YGa2Ge2 (P-3m1)

This crystal was derived from YAl2Ge2 (P-3m1) by replacing Al by Ga.

How was it computed?
Structure relaxed by r2SCAN in our DFT code. Relaxed separately: PBEsol (our DFT code).

Computing times, on virtual CPUs of a shared AMD EPYC server
Method | k-points | One run
r2SCAN (our DFT code) | 9×9×5 | 36 s on 1 CPU
PBEsol (our DFT code) | 9×9×5 | 25 s on 1 CPU
MS2 (GPAW) | 9×9×5 | not given
HSE06 (our DFT code) | 7×7×4 | 57 s on 2 CPUs
One run is the wall time to compute the 5-atom cell from scratch, at fixed geometry with those k-points, plus any analysis of its bands, orbitals and charges, which differs between methods.

The plasma energy is the unscreened one, from the bands' slopes on the Fermi surface, which was sampled on a fine grid of its own, and not on the k-mesh. It is not the plasmon's energy, which is shifted by transitions between bands. Among metals that have been measured, Drude fits to optical data mostly come within 10% of such values for simple and noble metals. They are up to about 40% lower for transition metals and their compounds, and lower still for strongly correlated ones. The mean over directions is a root mean square, and can be far from the value in any one direction: here the values in the basal plane and along c differ by a factor of up to 1.7. The resistivity is only the part that phonons cause in a perfect, ordered crystal, by the Boltzmann equation with harmonic phonons and no thermal expansion. In tests, half of 74 compounds measured 1.1 to 2 times r2SCAN's value, or 1.2 to 2.1 times PBEsol's, in part from their defects. A quarter measured more, carbides often several times as much, and a few about a third less than was computed. The mean over directions is the inverse of the mean conductivity, and is near a polycrystal's value.

Where are the atoms?
data_YGa2Ge2
_symmetry_space_group_name_H-M 'P-3m1'
_symmetry_Int_Tables_number 164
_cell_length_a 4.338
_cell_length_b 4.338
_cell_length_c 6.459
_cell_angle_alpha 90
_cell_angle_beta 90
_cell_angle_gamma 120
loop_
_atom_site_label
_atom_site_fract_x
_atom_site_fract_y
_atom_site_fract_z
Ga1 0.3333 0.6667 0.3434
Ge1 0.6667 0.3333 0.2639
Y1 0 0 0

What is known of its stability?
At 0 K, r2SCAN finds no imaginary vibration in a supercell of 160 atoms.

What does the calculation predict?
Method | Formation energy (eV/atom) | Volume per atom (Å³) | Resistivity from phonons at 300 K (mean over directions), in μΩ cm | Drude plasma energy (mean over directions), in eV
r2SCAN | −0.413 | 21.06 | 24.3 | 4.86
PBEsol | −0.405 | 20.58 | 17.5 | 4.99

It has no band gap in r2SCAN. It has none in HSE06 either. VdW-DF2 in the program VASP disagrees on the volume per atom, giving 24.07 Å³.